Computed properties of TlVS4 (Cmmm)

TlVS4 was modelled from GaVO4 (Cmmm; itself made from SnO2 by substitution) by replacing O by S, then replacing Ga by Tl.

Structure relaxed by PBEsol in the program GPAW. Also run on that structure: r2SCAN (VASP). Relaxed separately: the machine-learned potential SevenNet-0.

Computing times, on virtual CPUs of a shared server
Method | k-points | One run
PBEsol (GPAW) | 6×6×11 | 3.5 min on 4 CPUs
r2SCAN (VASP) | 6×6×11 | not given
SevenNet-0 | n/a | under 1 s on 1 CPU
One run is the wall time to compute the 6-atom cell from scratch, at fixed geometry with those k-points, plus any analysis of its bands, orbitals and charges, which differs between methods.

A machine-learned potential finds that this structure, once disturbed, distorts and gains at least 185 meV per atom. The density of states is a broadened average over interpolated bands, and can be 20% or more from the value at the Fermi level itself. The formation energy's elemental references include the S8 molecule. Bulk TlVS4 was computed with parallel spins. At its relaxed geometry under PBEsol, one antiparallel start ends about 20 meV per magnetic atom higher, and no other order was tried.

{"space_group": "Cmmm (No. 65)", "abc_angstrom": [8.205, 8.478, 3.68], "angles": [90, 90, 90], "sites": [["S", "4j", 0, 0.1725, 0.5], ["S", "4g", 0.2803, 0, 0], ["V", "2a", 0, 0, 0], ["Tl", "2c", 0, 0.5, 0.5]]}

Property | Method and value
Formation energy (eV/atom) | PBEsol gives −0.243, SevenNet-0 gives −0.227
Spin moment per atom (μB) | PBEsol gives 0.05, r2SCAN gives 0.01
Volume per atom (Å³) | PBEsol gives 21.33, SevenNet-0 gives 23.00
Density of states at E_F (states/eV per atom) | PBEsol gives 0.65, r2SCAN gives 0.53

It has no band gap in PBEsol, and the states at the Fermi level are mainly S p and V d.

At 0 K, SevenNet-0 finds it unstable, with imaginary vibration at the zone centre (down to 209i cm⁻¹).